Relaxed structures: Co4Ag5Cu3

The amount of Fe in Co4Ag5Cu3 was varied, by putting it in place of one Co atom (next to 9 Co and 3 Cu) in cells of 36 and 12 atoms. In each cell the atoms and the lattice relaxed.

Fe substituting for Co (next to 9 Co and 3 Cu) in Co4Ag5Cu3 (P3m1), 8.33% Fe, spin-polarized, relaxed in PBEsol:
{"group": "P31m", "cell": {"a": 4.636, "c": 26.01}, "sites": [["Ag", "1a", 0, 0, 0.0915], ["Ag", "2b", "1/3", "2/3", 0.0915], ["Ag", "3c", 0, 0.3332, 0.5789], ["Ag", "3c", 0, 0.3333, 0.8999], ["Ag", "3c", 0, 0.6665, 0.1871], ["Ag", "3c", 0, 0.6667, 0.9958], ["Co", "1a", 0, 0, 0.7394], ["Co", "2b", "1/3", "2/3", 0.4177], ["Co", "2b", "1/3", "2/3", 0.7395], ["Co", "3c", 0, 0.3287, 0.2735], ["Co", "3c", 0, 0.6557, 0.3446], ["Cu", "3c", 0, 0.6662, 0.6649], ["Cu", "3c", 0, 0.6664, 0.4929], ["Cu", "3c", 0, 0.6668, 0.8141], ["Fe", "1a", 0, 0, 0.4162]]}

Fe substituting for Co (next to 9 Co and 3 Cu) in Co4Ag5Cu3 (P3m1), 25% Fe, spin-polarized, relaxed in PBEsol:
12
Lattice="2.6772 0 0 -1.3386 2.3185 0 0 0 26.0695" pbc="T T T"
Ag 0 0 0.119
Ag 0 1.546 2.613
Cu 0 0 4.843
Co 1.339 0.773 6.782
Cu 0 0 8.721
Ag 0 1.546 10.953
Cu 0 0 13.191
Fe 1.339 0.773 15.182
Co 0 0 17.126
Co 0 1.546 18.956
Ag 0 0 21.205
Ag 1.339 0.773 23.693

Fe substituting for Co (next to 9 Co and 3 Cu) in Co4Ag5Cu3 (P3m1), 25% Fe, spin-polarized, relaxed in HSE06:
12
Lattice="2.7646 0 0 -1.3823 2.3942 0 0 0 26.6105" pbc="T T T"
Ag 0 0 0.078
Ag 0 1.596 2.586
Cu 0 0 4.851
Co 1.382 0.798 6.908
Cu 0 0 8.958
Ag 0 1.596 11.226
Cu 0 0 13.477
Fe 1.382 0.798 15.538
Co 0 0 17.483
Co 0 1.596 19.368
Ag 0 0 21.695
Ag 1.382 0.798 24.19

Fe substituting for Co (next to 9 Co and 3 Cu) in Co4Ag5Cu3 (P3m1), 25% Fe, spin-polarized, relaxed in HSE12 (doubtful):
12
Lattice="2.7747 0 0 -1.3874 2.403 0 0 0 26.6219" pbc="T T T"
Ag 0 0 0.086
Ag 0 1.602 2.584
Cu 0 0 4.84
Co 1.387 0.801 6.904
Cu 0 0 8.961
Ag 0 1.602 11.218
Cu 0 0 13.457
Fe 1.387 0.801 15.527
Co 0 0 17.49
Co 0 1.602 19.4
Ag 0 0 21.732
Ag 1.387 0.801 24.221
